Tetragonal LaPdSn2Si from first principles

This crystal was built from LaPdGe2Si (I4mm) by replacing Ge by Sn.

Our DFT code relaxed the cell in r2SCAN, with our DFT code's soft PAW datasets, plane waves to 500 eV, Gaussian smearing of 0.1 eV. A copy was also relaxed with the hybrid HSE06 (our DFT code), PBEsol (our DFT code) and the machine-learned potential PET-MAD-S 1.6.

Computing times, on virtual CPUs of a shared AMD EPYC server
Method | k-points | One run
r2SCAN (our DFT code) | 10×10×10 | 73 s on 1 CPU
PBEsol (our DFT code) | 10×10×10 | 44 s on 1 CPU
r2SCAN+rVV10+SOC (our DFT code) | 10×10×10 | 91 s on 2 CPUs
TM (VASP) | 10×10×10 | not given
HSE06 (our DFT code) | 8×8×8 | 65 s on 6 CPUs
PET-MAD-S 1.6 | n/a | under 1 s on 1 CPU
PBEsol+DMFT (w2dynamics) | 8×8×8 | not given
One run is the wall time to compute the 5-atom cell from scratch, at fixed geometry with those k-points, plus any analysis of its bands, orbitals and charges, which differs between methods. DMFT's k-points and times are for primitive cells, which can have fewer atoms, and one run covers its bands and all the iterations of its loop.

HSE06 tends to make a metal's bands too wide and its moments too large, so a GGA is often nearer to measurement. The density of states is a broadened average over interpolated bands, and can be 20% or more from the value at the Fermi level itself.

data_LaPdSn2Si
_symmetry_space_group_name_H-M 'I4mm'
_symmetry_Int_Tables_number 107
_cell_length_a 4.689
_cell_length_b 4.689
_cell_length_c 10.452
_cell_angle_alpha 90
_cell_angle_beta 90
_cell_angle_gamma 90
loop_
_atom_site_label
_atom_site_fract_x
_atom_site_fract_y
_atom_site_fract_z
Si1 0 0 0.4134
Sn1 0 0.5 0.2608
Pd1 0 0 0.6368
La1 0 0 0.9978

Property | r2SCAN | HSE06 | PBEsol | PET-MAD-S 1.6
Formation energy (eV/atom) | −0.649 | −0.716 | −0.687 | −0.647
Volume per atom (Å³) | 22.98 | 22.80 | 22.38 | 22.78
Bulk modulus (GPa) | n/a | 87 | 89 | 78
Density of states at E_F (states/eV per atom) | 0.24 | 0.22 | 0.28 | n/a
Highest phonon at Γ (cm⁻¹) | 346 | 347 | 360 | 340

It has no band gap in r2SCAN. It has none in HSE06 either. Dynamical mean-field theory (PBEsol+DMFT in w2dynamics; U = 5.1 eV and J = 0.7 eV on Pd d; no 4f states) describes the paramagnet at 600 K. Such results depend on U and J. The paramagnet is a Fermi liquid. It has a mass enhancement of 1.0 and no large unscreened d moment.

At 0 K, r2SCAN finds no imaginary vibration at the zone centre.